Orthorhombic SrScAgSe3 from first principles

This crystal was modelled from SrScAgTe3 (P21/m) by relaxing it anew from a structure of space group Cmcm, then replacing Te by Se.

Method
We optimised the atoms and lattice with plane-wave r2SCAN in VASP, keeping the symmetry. We then ran the hybrid HSE06 (VASP) on the result. For comparison we relaxed it with PBEsol (VASP).

Computing times, on virtual CPUs of a shared Intel Xeon server
Method | k-points | One run
r2SCAN (VASP) | 6×6×2 | 3.2 min on 8 CPUs
PBEsol (VASP) | 6×6×2 | 2.9 min on 2 CPUs
r2SCAN+rVV10 (VASP) | 6×6×2 | 7.8 min on 4 CPUs
r2SCANh (VASP) | 4×4×1 | 10 min on 16 CPUs
HSE06 (VASP) | 4×4×1 | 12 min on 16 CPUs
One run is the wall time to compute the 12-atom cell from scratch, at fixed geometry with those k-points, plus any analysis of its bands, orbitals and charges, which differs between methods.

Optical values are for the mean permittivity over polarisations, from direct transitions, broadened by 0.1 eV or more, and lack excitons, local fields and phonons. They have a k-mesh of their own (8×8×4), which can leave them a few per cent off. For HSE06 they come from the transitions of r2SCAN, all moved by the difference between the direct gaps, which can jump by a few tenths of an eV where that gap changes its k-point or its bands. The onset of absorption is not the band gap. In tests on known crystals, it was typically 23% too low in PBEsol and 8% too low in r2SCAN, but 9% too high with the hybrid HSE06. In tests on transparent crystals, the index at 589 nm was typically 11% too high in PBEsol and 6% too high in r2SCAN, and 3 or 4% off with the hybrid HSE06.

Structure
The crystal is orthorhombic (Cmcm). Its primitive cell in fractional coordinates:
a, b, c = 7.12, 7.12, 10.414 Å; α, β, γ = 90°, 90°, 146.65°
Sc 0 0 0
Sc 0 0 0.5
Sr 0.2449 0.7551 0.25
Sr 0.7551 0.2449 0.75
Ag 0.5318 0.4682 0.25
Ag 0.4682 0.5318 0.75
Se 0.9144 0.0856 0.25
Se 0.0856 0.9144 0.75
Se 0.636 0.364 0.045
Se 0.364 0.636 0.955
Se 0.364 0.636 0.545
Se 0.636 0.364 0.455

Properties
Property | Method and value
Band gap (eV) | r2SCAN gives 1.27, HSE06 gives 1.83, PBEsol gives 0.82
Formation energy (eV/atom) | r2SCAN gives −1.605, PBEsol gives −1.407
Volume per atom (Å³) | r2SCAN gives 24.19, PBEsol gives 23.16
Onset of strong absorption (10 per μm), in eV | r2SCAN gives 2.29, HSE06 gives 2.90, PBEsol gives 1.95
Reflectance at 589 nm (%) | r2SCAN gives 30.2, HSE06 gives 25.3, PBEsol gives 37.2

In r2SCAN the gap is indirect; the valence edge is mainly Se p and Ag d; the conduction edge is mainly Sc d.

Stability
At 0 K, the machine-learned potential PET-OMat-S+D3(BJ) finds no imaginary vibration in a supercell of 48 atoms.